Y2CaSe4 (Fd-3m)

Y2CaSe4 was derived from Y2ZnSe4 (Fd-3m) by replacing Zn by Ca.

We optimised the atoms and lattice with plane-wave PBEsol in VASP, keeping the symmetry. We then ran the hybrid HSE06@PBE (GPAW) and r2SCAN (GPAW) on the result. For comparison we relaxed it with the machine-learned potential PET-OMAD-S.

Computing times, on virtual CPUs of a shared server
Method | k-points | One run
PBEsol (VASP) | 4×4×4 | not given
r2SCAN (GPAW) | 4×4×4 | 11 min on 2 CPUs
HSE06@PBE (GPAW) | 2×2×2 | 1.8 min on 4 CPUs
PET-OMAD-S | n/a | under 1 s on 1 CPU
One run is the wall time to compute the 14-atom cell from scratch, at fixed geometry with those k-points, plus any analysis of its bands, orbitals and charges, which differs between methods.

{"space_group": "Fd-3m (No. 227, origin choice 1)", "abc_angstrom": [11.868, 11.868, 11.868], "angles": [90, 90, 90], "sites": [["Ca", "8b", 0, 0, 0.5], ["Se", "32e", 0.1357, 0.1357, 0.3643], ["Y", "16c", 0.125, 0.125, 0.125]]}

Ca has 4 Se at 2.79 Å; Y has 6 Se at 2.85 Å.

Property | Method and value
Band gap (eV) | PBEsol gives 2.04, HSE06@PBE gives 3.12, r2SCAN gives 2.55
Formation energy (eV/atom) | PBEsol gives −1.871, PET-OMAD-S gives −1.875
Volume per atom (Å³) | PBEsol gives 29.85, PET-OMAD-S gives 29.74
Bulk modulus (GPa) | PBEsol gives 52, PET-OMAD-S gives 49
Harmonic-mean electron mass (m_e) | PBEsol gives 0.468, r2SCAN gives 0.488
Harmonic-mean hole mass (m_e) | PBEsol gives 0.66, r2SCAN gives 0.74
Shear modulus (GPa) | PBEsol gives 9, PET-OMAD-S gives 12
Highest TO phonon at Γ (cm⁻¹) | PBEsol gives 222, PET-OMAD-S gives 230

In PBEsol the gap is direct; the valence edge is mainly Se p; the conduction edge is mainly Y d.

At 0 K, PBEsol finds no imaginary vibration at the zone centre.